Relaxed structures: GeSnO4

In GeSnO4, every Ge atom was replaced by C, Ti or Zr. Each began in the structure of GeSnO4, and the atoms and the lattice relaxed within its symmetry.

GeSnO4 (C2), relaxed in optB88-vdW (SIESTA):
{"group": "C2", "cell": {"a": 8.581, "b": 5.233, "c": 9.182, "beta": 90.46}, "sites": [["Ge", "4c", 0.1693, 0.5415, 0.0588], ["O", "2a", 0, 0.3661, 0], ["O", "2b", 0, 0.2414, 0.5], ["O", "4c", 0.1615, 0.7068, 0.5863], ["O", "4c", 0.163, 0.6803, 0.2357], ["O", "4c", 0.1818, 0.8015, 0.9326], ["Sn", "4c", 0.1685, 0.4661, 0.4161]]}

CSnO4 (C2), unstable to distortion according to a learned potential, relaxed in PBEsol (GPAW):
{"group": "C2", "cell": {"a": 6.987, "b": 4.226, "c": 8.741, "beta": 91.36}, "sites": [["C", "4c", 0.1684, 0.5764, 0.0472], ["O", "2a", 0, 0.4193, 0], ["O", "2b", 0, 0.147, 0.5], ["O", "4c", 0.1543, 0.6299, 0.606], ["O", "4c", 0.169, 0.7139, 0.1871], ["O", "4c", 0.1981, 0.8165, 0.9387], ["Sn", "4c", 0.1491, 0.4802, 0.3823]]}

CSnO4 (C2), unstable to distortion according to a learned potential, relaxed in optB88-vdW (SIESTA):
{"group": "C2", "cell": {"a": 7.11, "b": 4.142, "c": 8.901, "beta": 90.08}, "sites": [["C", "4c", 0.1648, 0.5857, 0.0465], ["O", "2a", 0, 0.4163, 0], ["O", "2b", 0, 0.1242, 0.5], ["O", "4c", 0.1573, 0.7374, 0.1833], ["O", "4c", 0.1576, 0.6017, 0.6092], ["O", "4c", 0.1988, 0.8266, 0.9349], ["Sn", "4c", 0.1519, 0.4784, 0.3781]]}

TiSnO4 (C2), relaxed in PBEsol (GPAW) (doubtful):
{"group": "C2", "cell": {"a": 10.123, "b": 5.827, "c": 9.59, "beta": 90.79}, "sites": [["O", "2a", 0, 0.4788, 0], ["O", "2b", 0, 0.6829, 0.5], ["O", "4c", 0.1625, 0.4225, 0.7471], ["O", "4c", 0.2049, 0.296, 0.433], ["O", "4c", 0.2425, 0.2022, 0.0134], ["Sn", "4c", 0.167, 0.547, 0.5604], ["Ti", "4c", 0.1656, 0.4515, 0.9348]]}

ZrSnO4 (C2), relaxed in PBEsol (GPAW) (doubtful):
{"group": "C2", "cell": {"a": 10.278, "b": 5.876, "c": 10.117, "beta": 91.43}, "sites": [["O", "2a", 0, 0.517, 0], ["O", "2b", 0, 0.6942, 0.5], ["O", "4c", 0.1657, 0.4538, 0.7359], ["O", "4c", 0.2039, 0.1236, 0.9881], ["O", "4c", 0.2098, 0.3198, 0.4371], ["Sn", "4c", 0.1673, 0.5668, 0.5571], ["Zr", "4c", 0.1657, 0.4304, 0.9278]]}

ZrSnO4 (C2), held on the lattice of GeSnO4, relaxed in PBEsol (GPAW) (doubtful):
{"group": "C2", "cell": {"a": 9.135, "b": 5.312, "c": 9.193, "beta": 91.39}, "sites": [["O", "2a", 0, 0.4317, 0], ["O", "2b", 0, 0.8771, 0.5], ["O", "4c", 0.1809, 0.951, 0.9524], ["O", "4c", 0.187, 0.4532, 0.3926], ["O", "4c", 0.1924, 0.442, 0.713], ["Sn", "4c", 0.1749, 0.6861, 0.5584], ["Zr", "4c", 0.1752, 0.3133, 0.911]]}

ZrSnO4 (C2), held on the lattice of GeSnO4, relaxed in optB88-vdW (SIESTA):
{"group": "C2", "cell": {"a": 8.564, "b": 5.239, "c": 9.183, "beta": 90.46}, "sites": [["O", "2a", 0, 0.5901, 0], ["O", "2b", 0, 0.0596, 0.5], ["O", "4c", 0.1661, 0.5181, 0.6118], ["O", "4c", 0.1717, 0.0925, 0.0569], ["O", "4c", 0.2049, 0.5591, 0.2909], ["Sn", "4c", 0.1765, 0.2859, 0.434], ["Zr", "4c", 0.1872, 0.7196, 0.0962]]}
